Relaxed structures: C6H5NO3

Hydrostatic pressure was applied to C6H5NO3. The atoms and the lattice relaxed at each pressure.

C6H5NO3 (P21/m), relaxed in HSE06+D3 (VASP):
{"group": "P2_1/m", "cell": {"a": 6.795, "b": 6.077, "c": 7.78, "beta": 112.82}, "sites": [["C", "2e", 0.0257, 0.25, 0.3936], ["C", "2e", 0.0425, 0.25, 0.0944], ["C", "2e", 0.079, 0.75, 0.7983], ["C", "2e", 0.246, 0.25, 0.4755], ["C", "2e", 0.2618, 0.25, 0.179], ["C", "2e", 0.3584, 0.25, 0.6836], ["H", "2e", 0.0291, 0.75, 0.056], ["H", "2e", 0.0606, 0.75, 0.5156], ["H", "2e", 0.2512, 0.75, 0.8631], ["H", "2e", 0.3641, 0.25, 0.1022], ["H", "2e", 0.3945, 0.75, 0.3697], ["N", "2e", 0.3603, 0.25, 0.3655], ["O", "2e", 0.2569, 0.25, 0.7823], ["O", "2e", 0.4291, 0.75, 0.5611], ["O", "2e", 0.4323, 0.75, 0.2515]]}

C6H5NO3 (P21/m), relaxed in rVV10 (our DFT code):
{"group": "P2_1/m", "cell": {"a": 6.761, "b": 5.926, "c": 7.795, "beta": 112.53}, "sites": [["C", "2e", 0.0226, 0.25, 0.3941], ["C", "2e", 0.0411, 0.25, 0.0934], ["C", "2e", 0.0824, 0.75, 0.7985], ["C", "2e", 0.2453, 0.25, 0.4773], ["C", "2e", 0.2626, 0.25, 0.1775], ["C", "2e", 0.3561, 0.25, 0.6853], ["H", "2e", 0.0309, 0.75, 0.0573], ["H", "2e", 0.0655, 0.75, 0.5151], ["H", "2e", 0.2561, 0.75, 0.8631], ["H", "2e", 0.3663, 0.25, 0.1002], ["H", "2e", 0.3884, 0.75, 0.3624], ["N", "2e", 0.3622, 0.25, 0.3656], ["O", "2e", 0.2525, 0.25, 0.7846], ["O", "2e", 0.4233, 0.75, 0.5613], ["O", "2e", 0.4299, 0.75, 0.2459]]}

C6H5NO3 (P21/m), relaxed in r2SCAN+D3(BJ) (our DFT code):
{"group": "P2_1/m", "cell": {"a": 6.778, "b": 5.904, "c": 7.77, "beta": 112.47}, "sites": [["C", "2e", 0.0238, 0.25, 0.3929], ["C", "2e", 0.0418, 0.25, 0.0931], ["C", "2e", 0.0805, 0.75, 0.7989], ["C", "2e", 0.2445, 0.25, 0.475], ["C", "2e", 0.2613, 0.25, 0.1767], ["C", "2e", 0.3555, 0.25, 0.6825], ["H", "2e", 0.0294, 0.75, 0.0571], ["H", "2e", 0.0626, 0.75, 0.5157], ["H", "2e", 0.2527, 0.75, 0.863], ["H", "2e", 0.3646, 0.25, 0.1002], ["H", "2e", 0.3953, 0.75, 0.3689], ["N", "2e", 0.3599, 0.25, 0.3638], ["O", "2e", 0.2536, 0.25, 0.7814], ["O", "2e", 0.4296, 0.75, 0.564], ["O", "2e", 0.4341, 0.75, 0.2516]]}

C6H5NO3 (P21/m), relaxed in r2SCAN+D3(BJ)-ATM (our DFT code):
{"group": "P2_1/m", "cell": {"a": 6.796, "b": 5.935, "c": 7.784, "beta": 112.45}, "sites": [["C", "2e", 0.0251, 0.25, 0.3919], ["C", "2e", 0.0428, 0.25, 0.0925], ["C", "2e", 0.0791, 0.75, 0.7995], ["C", "2e", 0.2452, 0.25, 0.4736], ["C", "2e", 0.2616, 0.25, 0.1758], ["C", "2e", 0.3562, 0.25, 0.6808], ["H", "2e", 0.0284, 0.75, 0.0574], ["H", "2e", 0.0609, 0.75, 0.5167], ["H", "2e", 0.2508, 0.75, 0.8633], ["H", "2e", 0.3646, 0.25, 0.0993], ["H", "2e", 0.3955, 0.75, 0.3709], ["N", "2e", 0.3602, 0.25, 0.3625], ["O", "2e", 0.2546, 0.25, 0.7796], ["O", "2e", 0.4299, 0.75, 0.5657], ["O", "2e", 0.4341, 0.75, 0.2537]]}

C6H5NO3 (P21/m), at 1 GPa, relaxed in HSE06+D3 (VASP):
{"group": "P2_1/m", "cell": {"a": 6.689, "b": 5.861, "c": 7.701, "beta": 112.91}, "sites": [["C", "2e", 0.0195, 0.25, 0.3896], ["C", "2e", 0.0381, 0.25, 0.0883], ["C", "2e", 0.086, 0.75, 0.8043], ["C", "2e", 0.243, 0.25, 0.4733], ["C", "2e", 0.2609, 0.25, 0.1748], ["C", "2e", 0.3565, 0.25, 0.6831], ["H", "2e", 0.0337, 0.75, 0.0636], ["H", "2e", 0.0687, 0.75, 0.5193], ["H", "2e", 0.2609, 0.75, 0.8707], ["H", "2e", 0.3651, 0.25, 0.0977], ["H", "2e", 0.3921, 0.75, 0.3696], ["N", "2e", 0.3598, 0.25, 0.3629], ["O", "2e", 0.2529, 0.25, 0.7823], ["O", "2e", 0.426, 0.75, 0.5618], ["O", "2e", 0.4309, 0.75, 0.2503]]}

C6H5NO3 (P21/m), at 1 GPa, relaxed in rVV10 (our DFT code):
{"group": "P2_1/m", "cell": {"a": 6.68, "b": 5.744, "c": 7.724, "beta": 112.69}, "sites": [["C", "2e", 0.0183, 0.25, 0.3942], ["C", "2e", 0.0389, 0.25, 0.0918], ["C", "2e", 0.0871, 0.75, 0.8004], ["C", "2e", 0.2436, 0.25, 0.4794], ["C", "2e", 0.2632, 0.25, 0.1781], ["C", "2e", 0.3547, 0.25, 0.6893], ["H", "2e", 0.0328, 0.75, 0.0604], ["H", "2e", 0.0715, 0.75, 0.5149], ["H", "2e", 0.263, 0.75, 0.867], ["H", "2e", 0.3688, 0.25, 0.101], ["H", "2e", 0.3858, 0.75, 0.3571], ["N", "2e", 0.3627, 0.25, 0.3679], ["O", "2e", 0.249, 0.25, 0.7885], ["O", "2e", 0.4198, 0.75, 0.5568], ["O", "2e", 0.4286, 0.75, 0.2398]]}

C6H5NO3 (P21/m), at 1 GPa, relaxed in r2SCAN+D3(BJ) (our DFT code):
{"group": "P2_1/m", "cell": {"a": 6.674, "b": 5.714, "c": 7.696, "beta": 112.66}, "sites": [["C", "2e", 0.0163, 0.25, 0.3883], ["C", "2e", 0.0357, 0.25, 0.0864], ["C", "2e", 0.0892, 0.75, 0.8056], ["C", "2e", 0.2404, 0.25, 0.4721], ["C", "2e", 0.2587, 0.25, 0.172], ["C", "2e", 0.3527, 0.25, 0.6815], ["H", "2e", 0.036, 0.75, 0.0653], ["H", "2e", 0.0718, 0.75, 0.5201], ["H", "2e", 0.2642, 0.75, 0.8714], ["H", "2e", 0.3639, 0.25, 0.0953], ["H", "2e", 0.3938, 0.75, 0.369], ["N", "2e", 0.358, 0.25, 0.3608], ["O", "2e", 0.2486, 0.25, 0.7807], ["O", "2e", 0.4278, 0.75, 0.565], ["O", "2e", 0.4336, 0.75, 0.2507]]}

C6H5NO3 (P21/m), at 1 GPa, relaxed in r2SCAN+D3(BJ)-ATM (our DFT code):
{"group": "P2_1/m", "cell": {"a": 6.689, "b": 5.738, "c": 7.706, "beta": 112.67}, "sites": [["C", "2e", 0.0178, 0.25, 0.3879], ["C", "2e", 0.0376, 0.25, 0.0865], ["C", "2e", 0.0872, 0.75, 0.8058], ["C", "2e", 0.2414, 0.25, 0.4719], ["C", "2e", 0.2602, 0.25, 0.1723], ["C", "2e", 0.3533, 0.25, 0.6811], ["H", "2e", 0.0337, 0.75, 0.065], ["H", "2e", 0.0703, 0.75, 0.5208], ["H", "2e", 0.2618, 0.75, 0.8718], ["H", "2e", 0.3653, 0.25, 0.0959], ["H", "2e", 0.3935, 0.75, 0.3691], ["N", "2e", 0.359, 0.25, 0.3609], ["O", "2e", 0.2493, 0.25, 0.78], ["O", "2e", 0.4272, 0.75, 0.5648], ["O", "2e", 0.4334, 0.75, 0.251]]}

C6H5NO3 (P21/m), at 2 GPa, relaxed in HSE06+D3 (VASP):
{"group": "P2_1/m", "cell": {"a": 6.618, "b": 5.713, "c": 7.646, "beta": 113.03}, "sites": [["C", "2e", 0.0151, 0.25, 0.3876], ["C", "2e", 0.0359, 0.25, 0.085], ["C", "2e", 0.0906, 0.75, 0.808], ["C", "2e", 0.2408, 0.25, 0.4729], ["C", "2e", 0.2611, 0.25, 0.1735], ["C", "2e", 0.3543, 0.25, 0.6842], ["H", "2e", 0.0355, 0.75, 0.068], ["H", "2e", 0.0749, 0.75, 0.5216], ["H", "2e", 0.2674, 0.75, 0.876], ["H", "2e", 0.3671, 0.25, 0.0967], ["H", "2e", 0.3906, 0.75, 0.367], ["N", "2e", 0.3597, 0.25, 0.3629], ["O", "2e", 0.2487, 0.25, 0.7832], ["O", "2e", 0.4235, 0.75, 0.5598], ["O", "2e", 0.4308, 0.75, 0.2473]]}

C6H5NO3 (P21/m), at 2 GPa, relaxed in rVV10 (our DFT code):
{"group": "P2_1/m", "cell": {"a": 6.614, "b": 5.618, "c": 7.676, "beta": 112.8}, "sites": [["C", "2e", 0.0123, 0.25, 0.3891], ["C", "2e", 0.0352, 0.25, 0.0859], ["C", "2e", 0.0931, 0.75, 0.8069], ["C", "2e", 0.2396, 0.25, 0.476], ["C", "2e", 0.2617, 0.25, 0.1741], ["C", "2e", 0.3504, 0.25, 0.687], ["H", "2e", 0.036, 0.75, 0.0672], ["H", "2e", 0.0791, 0.75, 0.5203], ["H", "2e", 0.2708, 0.75, 0.8752], ["H", "2e", 0.3692, 0.25, 0.0975], ["H", "2e", 0.3865, 0.75, 0.3574], ["N", "2e", 0.3609, 0.25, 0.3651], ["O", "2e", 0.2426, 0.25, 0.7858], ["O", "2e", 0.4194, 0.75, 0.5577], ["O", "2e", 0.4306, 0.75, 0.24]]}

C6H5NO3 (P21/m), at 2 GPa, relaxed in r2SCAN+D3(BJ) (our DFT code):
{"group": "P2_1/m", "cell": {"a": 6.606, "b": 5.586, "c": 7.639, "beta": 112.74}, "sites": [["C", "2e", 0.0122, 0.25, 0.3867], ["C", "2e", 0.0332, 0.25, 0.0834], ["C", "2e", 0.0937, 0.75, 0.8088], ["C", "2e", 0.2383, 0.25, 0.4719], ["C", "2e", 0.2585, 0.25, 0.1706], ["C", "2e", 0.3509, 0.25, 0.6826], ["H", "2e", 0.0383, 0.75, 0.0694], ["H", "2e", 0.0772, 0.75, 0.5215], ["H", "2e", 0.2704, 0.75, 0.8759], ["H", "2e", 0.3652, 0.25, 0.0939], ["H", "2e", 0.3924, 0.75, 0.367], ["N", "2e", 0.3578, 0.25, 0.3607], ["O", "2e", 0.2451, 0.25, 0.7819], ["O", "2e", 0.4257, 0.75, 0.5636], ["O", "2e", 0.4332, 0.75, 0.248]]}

C6H5NO3 (P21/m), at 2 GPa, relaxed in r2SCAN+D3(BJ)-ATM (our DFT code):
{"group": "P2_1/m", "cell": {"a": 6.617, "b": 5.607, "c": 7.648, "beta": 112.78}, "sites": [["C", "2e", 0.0134, 0.25, 0.3863], ["C", "2e", 0.0344, 0.25, 0.0833], ["C", "2e", 0.0923, 0.75, 0.809], ["C", "2e", 0.2392, 0.25, 0.4716], ["C", "2e", 0.2594, 0.25, 0.1705], ["C", "2e", 0.3516, 0.25, 0.6822], ["H", "2e", 0.0369, 0.75, 0.0694], ["H", "2e", 0.076, 0.75, 0.5221], ["H", "2e", 0.2688, 0.75, 0.8763], ["H", "2e", 0.366, 0.25, 0.0941], ["H", "2e", 0.3919, 0.75, 0.3672], ["N", "2e", 0.3585, 0.25, 0.3605], ["O", "2e", 0.246, 0.25, 0.7813], ["O", "2e", 0.4252, 0.75, 0.5637], ["O", "2e", 0.4327, 0.75, 0.2484]]}

C6H5NO3 (P21/m), at 4 GPa, relaxed in HSE06+D3 (VASP):
{"group": "P2_1/m", "cell": {"a": 6.517, "b": 5.509, "c": 7.559, "beta": 113.13}, "sites": [["C", "2e", 0.0089, 0.25, 0.3854], ["C", "2e", 0.0313, 0.25, 0.0803], ["C", "2e", 0.0977, 0.75, 0.8125], ["C", "2e", 0.2376, 0.25, 0.4723], ["C", "2e", 0.2599, 0.25, 0.1707], ["C", "2e", 0.3517, 0.25, 0.6854], ["H", "2e", 0.0399, 0.75, 0.0742], ["H", "2e", 0.0827, 0.75, 0.5233], ["H", "2e", 0.2771, 0.75, 0.8823], ["H", "2e", 0.3679, 0.25, 0.0938], ["H", "2e", 0.3887, 0.75, 0.3648], ["N", "2e", 0.3588, 0.25, 0.362], ["O", "2e", 0.2437, 0.25, 0.7848], ["O", "2e", 0.421, 0.75, 0.5586], ["O", "2e", 0.4301, 0.75, 0.2438]]}

C6H5NO3 (P21/m), at 4 GPa, relaxed in rVV10 (our DFT code):
{"group": "P2_1/m", "cell": {"a": 6.525, "b": 5.441, "c": 7.597, "beta": 112.89}, "sites": [["C", "2e", 0.0068, 0.25, 0.3866], ["C", "2e", 0.0309, 0.25, 0.0811], ["C", "2e", 0.0996, 0.75, 0.8114], ["C", "2e", 0.2368, 0.25, 0.4748], ["C", "2e", 0.2605, 0.25, 0.171], ["C", "2e", 0.3482, 0.25, 0.6873], ["H", "2e", 0.0402, 0.75, 0.0734], ["H", "2e", 0.0857, 0.75, 0.5222], ["H", "2e", 0.2796, 0.75, 0.8812], ["H", "2e", 0.3696, 0.25, 0.0941], ["H", "2e", 0.3849, 0.75, 0.3563], ["N", "2e", 0.3599, 0.25, 0.3635], ["O", "2e", 0.2381, 0.25, 0.7865], ["O", "2e", 0.4173, 0.75, 0.5574], ["O", "2e", 0.4301, 0.75, 0.2377]]}

C6H5NO3 (P21/m), at 4 GPa, relaxed in r2SCAN+D3(BJ) (our DFT code):
{"group": "P2_1/m", "cell": {"a": 6.509, "b": 5.407, "c": 7.554, "beta": 112.81}, "sites": [["C", "2e", 0.0067, 0.25, 0.3854], ["C", "2e", 0.0291, 0.25, 0.0795], ["C", "2e", 0.1001, 0.75, 0.8123], ["C", "2e", 0.2358, 0.25, 0.472], ["C", "2e", 0.2577, 0.25, 0.1684], ["C", "2e", 0.349, 0.25, 0.6843], ["H", "2e", 0.0423, 0.75, 0.0748], ["H", "2e", 0.0838, 0.75, 0.5221], ["H", "2e", 0.2794, 0.75, 0.8809], ["H", "2e", 0.3662, 0.25, 0.0914], ["H", "2e", 0.39, 0.75, 0.3644], ["N", "2e", 0.3573, 0.25, 0.3603], ["O", "2e", 0.2409, 0.25, 0.784], ["O", "2e", 0.4229, 0.75, 0.5622], ["O", "2e", 0.432, 0.75, 0.2442]]}

C6H5NO3 (P21/m), at 4 GPa, relaxed in r2SCAN+D3(BJ)-ATM (our DFT code):
{"group": "P2_1/m", "cell": {"a": 6.517, "b": 5.424, "c": 7.562, "beta": 112.84}, "sites": [["C", "2e", 0.0075, 0.25, 0.3846], ["C", "2e", 0.0299, 0.25, 0.079], ["C", "2e", 0.0992, 0.75, 0.813], ["C", "2e", 0.2363, 0.25, 0.4712], ["C", "2e", 0.2583, 0.25, 0.168], ["C", "2e", 0.3495, 0.25, 0.6835], ["H", "2e", 0.0414, 0.75, 0.0752], ["H", "2e", 0.0831, 0.75, 0.5232], ["H", "2e", 0.2783, 0.75, 0.8817], ["H", "2e", 0.3668, 0.25, 0.0912], ["H", "2e", 0.3897, 0.75, 0.3651], ["N", "2e", 0.3578, 0.25, 0.3597], ["O", "2e", 0.2415, 0.25, 0.7831], ["O", "2e", 0.4226, 0.75, 0.5627], ["O", "2e", 0.4317, 0.75, 0.2451]]}
